Relaxed structures: In2Al2P3As

In In2Al2P3As, one Al atom in 8 (next to 4 P) was replaced by Zn, Ge or Cd. All runs used one cell of 32 atoms, in which the atoms and the lattice relaxed.

Zn substituting for Al (next to 4 P) in In2Al2P3As (Pmm2), 1 in 8, relaxed in r2SCAN:
{"group": "Fmm2", "cell": {"a": 16.158, "b": 16.216, "c": 11.495}, "sites": [["Al", "4a", 0, 0, 0.873], ["Al", "8b", 0.25, 0.25, 0.381], ["Al", "8c", 0, 0.2499, 0.8712], ["Al", "8d", 0.2499, 0, 0.8829], ["As", "16e", 0.2498, 0.1249, 0.2612], ["In", "16e", 0.1209, 0.1255, 0.1241], ["In", "16e", 0.1225, 0.1238, 0.6214], ["P", "8c", 0, 0.1243, 0.7604], ["P", "8c", 0, 0.1255, 0.2625], ["P", "8d", 0.1227, 0, 0.9902], ["P", "8d", 0.124, 0, 0.4882], ["P", "16e", 0.1233, 0.2498, 0.4887], ["Zn", "4a", 0, 0, 0.3728]]}

Zn substituting for Al (next to 4 P) in In2Al2P3As (Pmm2), 1 in 8, relaxed in PBE:
{"group": "Fmm2", "cell": {"a": 16.284, "b": 16.347, "c": 11.588}, "sites": [["Al", "4a", 0, 0, 0.8729], ["Al", "8b", 0.25, 0.25, 0.3815], ["Al", "8c", 0, 0.2498, 0.8708], ["Al", "8d", 0.2497, 0, 0.8838], ["As", "16e", 0.2498, 0.1248, 0.2615], ["In", "16e", 0.1206, 0.1257, 0.1238], ["In", "16e", 0.1225, 0.1238, 0.6213], ["P", "8c", 0, 0.1242, 0.7606], ["P", "8c", 0, 0.1257, 0.2627], ["P", "8d", 0.1224, 0, 0.9901], ["P", "8d", 0.124, 0, 0.4881], ["P", "16e", 0.1232, 0.2498, 0.4883], ["Zn", "4a", 0, 0, 0.3726]]}

Ge substituting for Al (next to 4 P) in In2Al2P3As (Pmm2), 1 in 8, relaxed in r2SCAN:
{"group": "Fmm2", "cell": {"a": 16.221, "b": 16.302, "c": 11.498}, "sites": [["Al", "4a", 0, 0, 0.8733], ["Al", "8b", 0.25, 0.25, 0.3804], ["Al", "8c", 0, 0.2484, 0.8732], ["Al", "8d", 0.2489, 0, 0.8808], ["As", "16e", 0.2498, 0.125, 0.2616], ["Ge", "4a", 0, 0, 0.3724], ["In", "16e", 0.1223, 0.1258, 0.6235], ["In", "16e", 0.1229, 0.1254, 0.1222], ["P", "8c", 0, 0.1241, 0.7613], ["P", "8c", 0, 0.129, 0.2586], ["P", "8d", 0.1228, 0, 0.9896], ["P", "8d", 0.1262, 0, 0.492], ["P", "16e", 0.1236, 0.2498, 0.4884]]}

Ge substituting for Al (next to 4 P) in In2Al2P3As (Pmm2), 1 in 8, relaxed in PBE:
{"group": "Fmm2", "cell": {"a": 16.356, "b": 16.434, "c": 11.595}, "sites": [["Al", "4a", 0, 0, 0.8731], ["Al", "8b", 0.25, 0.25, 0.3809], ["Al", "8c", 0, 0.2483, 0.8729], ["Al", "8d", 0.2487, 0, 0.8814], ["As", "16e", 0.2497, 0.125, 0.2619], ["Ge", "4a", 0, 0, 0.3726], ["In", "16e", 0.1223, 0.1259, 0.6235], ["In", "16e", 0.1227, 0.1255, 0.1218], ["P", "8c", 0, 0.1241, 0.7615], ["P", "8c", 0, 0.1291, 0.2587], ["P", "8d", 0.1225, 0, 0.9893], ["P", "8d", 0.1264, 0, 0.4921], ["P", "16e", 0.1235, 0.2497, 0.488]]}

Cd substituting for Al (next to 4 P) in In2Al2P3As (Pmm2), 1 in 8, relaxed in r2SCAN:
{"group": "Fmm2", "cell": {"a": 16.251, "b": 16.339, "c": 11.51}, "sites": [["Al", "4a", 0, 0, 0.8729], ["Al", "8b", 0.25, 0.25, 0.3806], ["Al", "8c", 0, 0.247, 0.8709], ["Al", "8d", 0.2469, 0, 0.883], ["As", "16e", 0.2494, 0.1251, 0.2624], ["Cd", "4a", 0, 0, 0.3724], ["In", "16e", 0.1223, 0.1264, 0.1223], ["In", "16e", 0.1235, 0.1252, 0.6228], ["P", "8c", 0, 0.1229, 0.7597], ["P", "8c", 0, 0.1334, 0.256], ["P", "8d", 0.1212, 0, 0.9911], ["P", "8d", 0.1318, 0, 0.4954], ["P", "16e", 0.1237, 0.2495, 0.4878]]}

Cd substituting for Al (next to 4 P) in In2Al2P3As (Pmm2), 1 in 8, relaxed in PBE:
{"group": "Fmm2", "cell": {"a": 16.376, "b": 16.463, "c": 11.608}, "sites": [["Al", "4a", 0, 0, 0.8727], ["Al", "8b", 0.25, 0.25, 0.3812], ["Al", "8c", 0, 0.247, 0.8705], ["Al", "8d", 0.2469, 0, 0.8839], ["As", "16e", 0.2492, 0.125, 0.2627], ["Cd", "4a", 0, 0, 0.3724], ["In", "16e", 0.122, 0.1266, 0.122], ["In", "16e", 0.1235, 0.1252, 0.6229], ["P", "8c", 0, 0.1229, 0.7598], ["P", "8c", 0, 0.1332, 0.2563], ["P", "8d", 0.121, 0, 0.9909], ["P", "8d", 0.1315, 0, 0.4951], ["P", "16e", 0.1235, 0.2493, 0.4874]]}
